Monoclinic Pd6CoIn2 from first principles

This crystal was modelled from Pd6AuIn2 (C2/m) by replacing Au by Co.

How was it computed?
VASP relaxed the cell in PBEsol, with PBE PAW potentials (Co, Pd, In_d), a 500 eV cutoff, Gaussian smearing of 0.1 eV. A copy was also relaxed with the machine-learned potential PET-OMat-S.

Computing times, on virtual CPUs of a shared Intel Xeon server
Method | k-points | One run
PBEsol (VASP) | 8×8×4 | 3.6 min on 8 CPUs
PET-OMat-S | n/a | under 1 s on 1 CPU
One run is the wall time to compute the 9-atom cell from scratch, at fixed geometry with those k-points, plus any analysis of its bands, orbitals and charges, which differs between methods.

A machine-learned potential finds that this structure, once disturbed, distorts and gains at least 31 meV per atom. The density of states is a broadened average over interpolated bands, and can be 20% or more from the value at the Fermi level itself. The spins were started parallel, and another order may lie lower.

Where are the atoms?
The crystal is monoclinic, C2/m (No. 12), with a = 7.396 Å, b = 4.603 Å, c = 8.143 Å, β = 96.8°. Its sites are Pd 4i (0.001, 0, 0.326), 4i (0.331, 0, 0.557), 4i (0.670, 0, 0.099); In 4i (0.335, 0, 0.228); Co 2a (0, 0, 0).

What is known of its stability?
At 0 K, PET-OMat-S finds it unstable against strain.

What does the calculation predict?
Method | Formation energy (eV/atom) | Spin moment per atom (μB) | Volume per atom (Å³) | Density of states at E_F (states/eV per atom)
PBEsol | −0.254 | 0.22 | 15.29 | 0.97
PET-OMat-S | −0.273 | n/a | 16.10 | n/a

It has no band gap in PBEsol, and the states at the Fermi level are mainly Co d and Pd d.